Ta4Fe2NiPdSn4 (I-4)

Ta4Fe2NiPdSn4 was built from Ta2RuNiSn2 (I-42d) by replacing 50% of the Ni by Pd in an ordered pattern, then replacing Ru by Fe.

The geometry is from HSE06 (420 eV cutoff) under symmetry constraints. Values from r2SCAN and the machine-learned potential MACE-MPA-0 follow a separate relaxation.

Computing times, on virtual CPUs of a shared Intel Xeon server
Method | k-points | One run
HSE06 | 6×6×6 | 4.3 min on 8 CPUs
r2SCAN | 6×6×6 | 3.7 min on 2 CPUs
r2SCAN+rVV10 | 6×6×6 | 4.3 min on 1 CPU
HSEsol | 3×3×3 | 3.9 min on 2 CPUs
MACE-MPA-0 | n/a | under 1 s on 1 CPU
One run is the wall time to compute the 12-atom cell from scratch, at fixed geometry with those k-points, plus any analysis of its bands, orbitals and charges, which differs between methods. Semilocal runs correct the energies, forces and stresses of HSEsol for a coarse k-mesh, and a single run's time leaves them out.

The properties listed below are for a state with no moment on Fe or Ni.

Band gap (eV): HSE06 gives 0.80, r2SCAN gives 0.61
Formation energy (eV/atom): HSE06 gives −0.063, r2SCAN gives −0.149, MACE-MPA-0 gives −0.105
Volume per atom (Å³): HSE06 gives 17.88, r2SCAN gives 18.08, MACE-MPA-0 gives 18.13
Bulk modulus (GPa): MACE-MPA-0 gives 188
Harmonic-mean electron mass (m_e): HSE06 gives 0.737, r2SCAN gives 0.860
Harmonic-mean hole mass (m_e): HSE06 gives 1.36, r2SCAN gives 1.31

In HSE06 the gap is indirect.

At 0 K, PBEsol in a DFT program finds no imaginary vibration at the zone centre.

The crystal is tetragonal (I-4). Its primitive cell in POSCAR format:
Ta4Fe2NiPdSn4
1.0
-2.9965 2.9965 5.9727
2.9965 -2.9965 5.9727
2.9965 2.9965 -5.9727
Pd Ni Fe Sn Ta
1 1 2 4 4
Direct
0.75 0.25 0.5
0 0 0
0.25 0.75 0.5
0.5 0.5 0
0.127 0.6337 0.0053
0.3663 0.3716 0.4933
0.6284 0.1216 0.9947
0.8784 0.873 0.5067
0.6081 0.629 0.4842
0.371 0.8552 0.9791
0.1448 0.1238 0.5158
0.8762 0.3919 0.0209